Relaxed structures: RbC8

A uniaxial stress strained RbC8 along [010]. Positive strain is tensile. The atoms and the rest of the lattice relaxed, so that the only stress is the imposed one.

RbC8 (Fddd), relaxed in PBE (GPAW):
{"group": "Fddd", "origin": 2, "cell": {"a": 4.971, "b": 8.611, "c": 22.646}, "sites": [["C", "32h", 0.1248, 0.2917, 0], ["C", "32h", 0.1248, 0.2917, 0.5011], ["Rb", "8a", 0.125, 0.125, 0.125]]}

RbC8 (Fddd), -1.2% uniaxial strain along [010], relaxed in r2SCAN (VASP):
{"group": "Fddd", "origin": 2, "cell": {"a": 4.966, "b": 8.481, "c": 22.585}, "sites": [["C", "32h", 0.1246, 0.2916, 0.5013], ["C", "32h", 0.1247, 0.2916, 0], ["Rb", "8a", 0.125, 0.125, 0.125]]}

RbC8 (Fddd), -1.2% uniaxial strain along [010], relaxed in PBE (GPAW):
{"group": "Fddd", "origin": 2, "cell": {"a": 4.982, "b": 8.508, "c": 22.693}, "sites": [["C", "32h", 0.1248, 0.2916, 0.5011], ["C", "32h", 0.1248, 0.2916, 0], ["Rb", "8a", 0.125, 0.125, 0.125]]}

RbC8 (Fddd), +1.2% uniaxial strain along [010], relaxed in r2SCAN (VASP):
{"group": "Fddd", "origin": 2, "cell": {"a": 4.947, "b": 8.687, "c": 22.54}, "sites": [["C", "32h", 0.1247, 0.2917, 0.5011], ["C", "32h", 0.1248, 0.2916, 0], ["Rb", "8a", 0.125, 0.125, 0.125]]}

RbC8 (Fddd), +1.2% uniaxial strain along [010], relaxed in PBE (GPAW):
{"group": "Fddd", "origin": 2, "cell": {"a": 4.962, "b": 8.714, "c": 22.608}, "sites": [["C", "32h", 0.1248, 0.2917, 0], ["C", "32h", 0.1248, 0.2917, 0.501], ["Rb", "8a", 0.125, 0.125, 0.125]]}

RbC8 (Fddd), +2.4% uniaxial strain along [010], relaxed in r2SCAN (VASP):
{"group": "Fddd", "origin": 2, "cell": {"a": 4.939, "b": 8.79, "c": 22.536}, "sites": [["C", "32h", 0.1248, 0.2917, 0.5011], ["C", "32h", 0.1248, 0.2916, 0], ["Rb", "8a", 0.125, 0.125, 0.125]]}

RbC8 (Fddd), +2.4% uniaxial strain along [010], relaxed in PBE (GPAW):
{"group": "Fddd", "origin": 2, "cell": {"a": 4.953, "b": 8.818, "c": 22.58}, "sites": [["C", "32h", 0.1248, 0.2917, 0], ["C", "32h", 0.1249, 0.2917, 0.5009], ["Rb", "8a", 0.125, 0.125, 0.125]]}

RbC8 (Fddd), +2.4% uniaxial strain along [010], other dimensions held, relaxed in r2SCAN (VASP):
{"group": "Fddd", "origin": 2, "cell": {"a": 4.956, "b": 8.79, "c": 22.561}, "sites": [["C", "32h", 0.1248, 0.2916, 0.501], ["C", "32h", 0.1248, 0.2916, 0], ["Rb", "8a", 0.125, 0.125, 0.125]]}

RbC8 (Fddd), +2.4% uniaxial strain along [010], other dimensions held, relaxed in PBE (GPAW):
{"group": "Fddd", "origin": 2, "cell": {"a": 4.971, "b": 8.818, "c": 22.646}, "sites": [["C", "32h", 0.1248, 0.2916, 0], ["C", "32h", 0.1249, 0.2917, 0.5009], ["Rb", "8a", 0.125, 0.125, 0.125]]}
